Relaxed structures: Pt3Pd13

One point defect at a time was put into Pt3Pd13: Pd vacancy (site 1 of 7); Pd vacancy (site 4 of 7); He interstitial. The perfect cell has 32 atoms. Its lattice was held, and the atoms relaxed.

A neutral Pd vacancy (site 1 of 7) in Pt3Pd13 (Amm2), 32-atom cell, relaxed in r2SCAN:
{"group": "Pmm2", "cell": {"a": 7.811, "b": 7.825, "c": 7.831}, "sites": [["Pd", "1a", 0, 0, 0.5011], ["Pd", "1b", 0, 0.5, 0.0011], ["Pd", "1b", 0, 0.5, 0.5004], ["Pd", "1c", 0.5, 0, 0.0004], ["Pd", "1d", 0.5, 0.5, 0.5001], ["Pd", "2e", 0.2476, 0, 0.2498], ["Pd", "2f", 0.2471, 0.5, 0.7551], ["Pd", "2g", 0, 0.2405, 0.7572], ["Pd", "2g", 0, 0.245, 0.2464], ["Pd", "2h", 0.5, 0.2496, 0.2494], ["Pd", "2h", 0.5, 0.2503, 0.7533], ["Pd", "4i", 0.2444, 0.2423, 0.0007], ["Pd", "4i", 0.2483, 0.2503, 0.5012], ["Pt", "1c", 0.5, 0, 0.5013], ["Pt", "1d", 0.5, 0.5, 0.0027], ["Pt", "2e", 0.2486, 0, 0.7521], ["Pt", "2f", 0.2479, 0.5, 0.2466]]}

A neutral Pd vacancy (site 1 of 7) in Pt3Pd13 (Amm2), 32-atom cell, relaxed in PBEsol:
{"group": "Pmm2", "cell": {"a": 7.752, "b": 7.763, "c": 7.769}, "sites": [["Pd", "1a", 0, 0, 0.5012], ["Pd", "1b", 0, 0.5, 0.001], ["Pd", "1b", 0, 0.5, 0.5008], ["Pd", "1c", 0.5, 0, 0.0006], ["Pd", "1d", 0.5, 0.5, 0.5003], ["Pd", "2e", 0.2475, 0, 0.2494], ["Pd", "2f", 0.2473, 0.5, 0.7543], ["Pd", "2g", 0, 0.2414, 0.7569], ["Pd", "2g", 0, 0.2454, 0.2466], ["Pd", "2h", 0.5, 0.2497, 0.2497], ["Pd", "2h", 0.5, 0.2501, 0.7528], ["Pd", "4i", 0.245, 0.2434, 0.0007], ["Pd", "4i", 0.2483, 0.25, 0.5012], ["Pt", "1c", 0.5, 0, 0.5012], ["Pt", "1d", 0.5, 0.5, 0.0022], ["Pt", "2e", 0.2483, 0, 0.7525], ["Pt", "2f", 0.2479, 0.5, 0.2475]]}

A neutral Pd vacancy (site 4 of 7) in Pt3Pd13 (Amm2), 32-atom cell, relaxed in r2SCAN:
31
Lattice="0 7.8246 0 0 0 -7.8308 -7.8111 0 0" pbc="T T T"
Pt -5.856 0 -5.874
Pt -1.948 0 -5.881
Pd -7.798 1.951 -5.878
Pd -3.916 1.956 -5.886
Pd -5.855 3.912 -5.885
Pd -1.956 3.912 -5.889
Pd -7.798 5.873 -5.878
Pd -3.916 5.869 -5.886
Pd -7.786 0 -3.9
Pt -3.921 0 -3.926
Pd -5.857 1.906 -3.881
Pd -1.952 1.954 -3.911
Pd -7.791 3.912 -3.891
Pd -3.922 3.912 -3.899
Pd -5.857 5.918 -3.881
Pd -1.952 5.87 -3.911
Pd -1.953 0 -1.972
Pd -7.779 1.92 -1.964
Pd -3.944 1.899 -1.972
Pt -5.854 3.912 -1.96
Pt -1.961 3.912 -1.959
Pd -7.779 5.904 -1.964
Pd -3.944 5.926 -1.972
Pd -7.789 0 -0.016
Pd -3.932 0 -0.025
Pd -5.86 1.913 -0.043
Pd -1.954 1.949 -0.021
Pd -7.797 3.912 -0.03
Pt -3.924 3.912 -0.047
Pd -5.86 5.911 -0.043
Pd -1.954 5.875 -0.021

A neutral Pd vacancy (site 4 of 7) in Pt3Pd13 (Amm2), 32-atom cell, relaxed in PBEsol:
31
Lattice="0 7.7629 0 0 0 -7.7685 -7.752 0 0" pbc="T T T"
Pt -5.813 0 -5.83
Pt -1.933 0 -5.834
Pd -7.739 1.935 -5.832
Pd -3.887 1.939 -5.838
Pd -5.812 3.881 -5.837
Pd -1.94 3.881 -5.84
Pd -7.739 5.828 -5.832
Pd -3.887 5.824 -5.838
Pd -7.727 0 -3.868
Pt -3.891 0 -3.889
Pd -5.813 1.893 -3.851
Pd -1.937 1.938 -3.882
Pd -7.734 3.881 -3.868
Pd -3.892 3.881 -3.873
Pd -1.937 5.825 -3.882
Pd -5.813 5.87 -3.851
Pd -1.938 0 -1.955
Pd -3.911 1.892 -1.955
Pd -3.911 5.871 -1.955
Pd -7.723 1.909 -1.949
Pt -5.812 3.881 -1.946
Pt -1.944 3.881 -1.946
Pd -7.723 5.853 -1.949
Pd -7.731 0 -0.02
Pd -3.901 0 -0.026
Pd -5.815 1.901 -0.043
Pd -1.939 1.935 -0.019
Pd -7.739 3.881 -0.025
Pt -3.892 3.881 -0.037
Pd -1.939 5.828 -0.019
Pd -5.815 5.862 -0.043

A neutral He interstitial in Pt3Pd13 (Amm2), 32-atom cell, relaxed in r2SCAN:
33
Lattice="0 7.8246 0 0 0 -7.8308 -7.8111 0 0" pbc="T T T"
Pd -3.906 0 -7.798
Pd 0 3.912 -7.799
Pd 0 0 -7.66
Pt -5.82 0 -5.871
Pt -1.991 0 -5.871
Pd -3.906 1.977 -5.89
Pd 0 1.999 -5.876
Pd -5.836 3.912 -5.892
Pd -1.975 3.912 -5.892
Pd -3.906 5.847 -5.89
Pd 0 5.826 -5.876
Pd 0 0 -4.066
Pt -3.906 0 -3.98
Pd 0 3.912 -3.965
Pd -5.859 1.959 -3.922
Pd -1.952 1.959 -3.922
Pd -3.906 3.912 -3.938
Pd -5.859 5.865 -3.922
Pd -1.952 5.865 -3.922
Pd -5.699 0 -1.983
Pd -2.112 0 -1.983
Pd -3.906 1.994 -1.966
Pd 0 2.116 -1.973
Pt -5.819 3.912 -1.958
Pt -1.992 3.912 -1.958
Pd 0 5.709 -1.973
Pd -3.906 5.83 -1.966
He 0 0 -1.929
Pd -5.866 1.946 -0.012
Pd -1.945 1.946 -0.012
Pt -3.906 3.912 -0.004
Pd -5.866 5.879 -0.012
Pd -1.945 5.879 -0.012

A neutral He interstitial in Pt3Pd13 (Amm2), 32-atom cell, relaxed in PBEsol:
33
Lattice="0 7.7629 0 0 0 -7.7685 -7.752 0 0" pbc="T T T"
Pd -3.876 0 -7.739
Pd 0 3.881 -7.741
Pd 0 0 -7.621
Pt -5.781 0 -5.829
Pt -1.971 0 -5.829
Pd -3.876 1.958 -5.839
Pd 0 1.978 -5.832
Pd -5.796 3.881 -5.841
Pd -1.956 3.881 -5.841
Pd -3.876 5.805 -5.839
Pd 0 5.785 -5.832
Pd 0 0 -4.027
Pt -3.876 0 -3.939
Pd -5.816 1.941 -3.891
Pd -1.936 1.941 -3.891
Pd -3.876 3.881 -3.904
Pd 0 3.881 -3.927
Pd -5.816 5.821 -3.891
Pd -1.936 5.821 -3.891
Pd -5.67 0 -1.96
Pd -2.082 0 -1.96
Pd -3.876 1.974 -1.952
Pd 0 2.085 -1.953
Pd 0 5.677 -1.953
Pd -3.876 5.789 -1.952
He 0 0 -1.931
Pt -5.779 3.881 -1.945
Pt -1.973 3.881 -1.945
Pd -5.819 1.934 -0.01
Pd -1.933 1.934 -0.01
Pt -3.876 3.881 -0.003
Pd -5.819 5.829 -0.01
Pd -1.933 5.829 -0.01
